Relaxed structures: Sc2Te

In Sc2Te, a fraction x of the Te atoms was replaced by Se. Every composition used one cell of 12 atoms with 4 of these sites, and the atoms and the lattice relaxed.

Sc2Te (I4/mmm), relaxed in PBEsol:
{"group": "I4/mmm", "cell": {"a": 4.06, "c": 15.93}, "sites": [["Sc", "4c", 0, 0.5, 0], ["Sc", "4e", 0, 0, 0.1798], ["Te", "4e", 0, 0, 0.3623]]}

Sc2Te (started in I4/mmm), relaxed in HSE06:
{"group": "Fmmm", "cell": {"a": 5.786, "b": 5.788, "c": 16.115}, "sites": [["Sc", "8e", 0.25, 0.25, 0], ["Sc", "8i", 0, 0, 0.3193], ["Te", "8i", 0, 0, 0.138]]}

Sc8Te3Se (Amm2), relaxed in HSE06:
{"group": "Amm2", "cell": {"a": 5.72, "b": 5.721, "c": 15.953}, "sites": [["Sc", "2a", 0, 0, 0.1867], ["Sc", "2a", 0, 0, 0.8209], ["Sc", "2b", 0.5, 0, 0.3207], ["Sc", "2b", 0.5, 0, 0.6813], ["Sc", "8f", 0.2484, 0.2482, 0.4975], ["Se", "2a", 0, 0, 0.3639], ["Te", "2a", 0, 0, 0.6377], ["Te", "2b", 0.5, 0, 0.1373], ["Te", "2b", 0.5, 0, 0.8612]]}

Sc4TeSe (Cmcm), relaxed in PBEsol:
{"group": "Cmcm", "cell": {"a": 5.596, "b": 15.593, "c": 5.616}, "sites": [["Sc", "4c", 0, 0.066, 0.75], ["Sc", "4c", 0, 0.4281, 0.75], ["Sc", "8d", 0.25, 0.25, 0], ["Se", "4c", 0, 0.1147, 0.25], ["Te", "4c", 0, 0.3888, 0.25]]}

Sc4TeSe (Cmcm), relaxed in HSE06:
{"group": "Cmcm", "cell": {"a": 5.639, "b": 15.786, "c": 5.665}, "sites": [["Sc", "4c", 0, 0.0657, 0.75], ["Sc", "4c", 0, 0.4294, 0.75], ["Sc", "8d", 0.25, 0.25, 0], ["Se", "4c", 0, 0.1138, 0.25], ["Te", "4c", 0, 0.3886, 0.25]]}

Sc8TeSe3 (Amm2), relaxed in PBEsol:
{"group": "Amm2", "cell": {"a": 5.524, "b": 5.525, "c": 15.401}, "sites": [["Sc", "2a", 0, 0, 0.1847], ["Sc", "2a", 0, 0, 0.8234], ["Sc", "2b", 0.5, 0, 0.3189], ["Sc", "2b", 0.5, 0, 0.6844], ["Sc", "8f", 0.2523, 0.2479, 0.9971], ["Se", "2a", 0, 0, 0.3636], ["Se", "2b", 0.5, 0, 0.1358], ["Se", "2b", 0.5, 0, 0.863], ["Te", "2a", 0, 0, 0.6378]]}

Sc8TeSe3 (Amm2), relaxed in HSE06:
{"group": "Amm2", "cell": {"a": 5.574, "b": 5.575, "c": 15.578}, "sites": [["Sc", "2a", 0, 0, 0.1851], ["Sc", "2a", 0, 0, 0.8222], ["Sc", "2b", 0.5, 0, 0.3185], ["Sc", "2b", 0.5, 0, 0.685], ["Sc", "8f", 0.2519, 0.2482, 0.9973], ["Se", "2a", 0, 0, 0.3632], ["Se", "2b", 0.5, 0, 0.1363], ["Se", "2b", 0.5, 0, 0.8629], ["Te", "2a", 0, 0, 0.6377]]}

Sc2Se (I4/mmm), relaxed in r2SCAN:
{"group": "I4/mmm", "cell": {"a": 3.889, "c": 15.385}, "sites": [["Sc", "4c", 0, 0.5, 0], ["Sc", "4e", 0, 0, 0.1821], ["Se", "4e", 0, 0, 0.3631]]}

Sc2Se (I4/mmm), relaxed in PBEsol:
{"group": "I4/mmm", "cell": {"a": 3.848, "c": 15.193}, "sites": [["Sc", "4c", 0, 0.5, 0], ["Sc", "4e", 0, 0, 0.1817], ["Se", "4e", 0, 0, 0.3631]]}

Sc2Se (started in I4/mmm), relaxed in HSE06:
{"group": "Fmmm", "cell": {"a": 5.493, "b": 5.494, "c": 15.363}, "sites": [["Sc", "8e", 0.25, 0.25, 0], ["Sc", "8i", 0, 0, 0.1822], ["Se", "8i", 0, 0, 0.3629]]}
